In4BiS3 (I4/mmm)

In4BiS3 was built from In4BiTe3 (I4/mmm) by replacing Te by S.

Structure relaxed by r2SCAN in our DFT code. Also run on that structure: RPA@r2SCAN (VASP). Relaxed separately: PBEsol (our DFT code) and the machine-learned potential PET-MAD-S 1.6.

Computing times, on virtual CPUs of a shared AMD EPYC server
Method | k-points | One run
r2SCAN (our DFT code) | 9×9×9 | 83 s on 1 CPU
r2SCAN (VASP) | 9×9×9 | not given
PBEsol (our DFT code) | 9×9×9 | 53 s on 1 CPU
HSE06 (our DFT code) | 7×7×7 | 94 s on 8 CPUs
HISS (our DFT code) | 7×7×7 | 59 s on 8 CPUs
RPA@r2SCAN (VASP) | n/a | not given
PET-MAD-S 1.6 | n/a | under 1 s on 1 CPU
One run is the wall time to compute the 8-atom cell from scratch, at fixed geometry with those k-points, plus any analysis of its bands, orbitals and charges, which differs between methods. The RPA's time for a cell covers about twenty starts of its program, on the primitive cell and several k-meshes, which count as one run.

A machine-learned potential finds that this structure, once disturbed, distorts and gains at least 24 meV per atom. The formation energy's elemental references include the S8 molecule. The RPA's numerical error is about 5 meV per atom in a crystal with a clear gap and 15 in one without, or at times three times that, so it doesn't resolve smaller differences. The density of states is a broadened average over interpolated bands, and can be 20% or more from the value at the Fermi level itself.

Formation energy (eV/atom): r2SCAN gives −0.413, PBEsol gives −0.317, RPA@r2SCAN gives −0.429, PET-MAD-S 1.6 gives −0.422
Volume per atom (Å³): r2SCAN gives 24.62, PBEsol gives 23.96, PET-MAD-S 1.6 gives 24.92
Density of states at E_F (states/eV per atom): r2SCAN gives 0.35, PBEsol gives 0.37
Highest phonon at Γ (cm⁻¹): PBEsol gives 201, PET-MAD-S 1.6 gives 200

It has no band gap in r2SCAN, and the states at the Fermi level are mainly In s and S p. It has none in HSE06 or HISS either.

At 0 K, PBEsol finds it unstable, with imaginary vibration at the zone centre (down to 32i cm⁻¹).

Tetragonal, I4/mmm (No. 139), with a = 5.878 Å, c = 11.405 Å
In 4c (0, 1/2, 0), 4e (0, 0, 0.2637)
S 2b (0, 0, 1/2), 4d (0, 1/2, 1/4)
Bi 2a (0, 0, 0)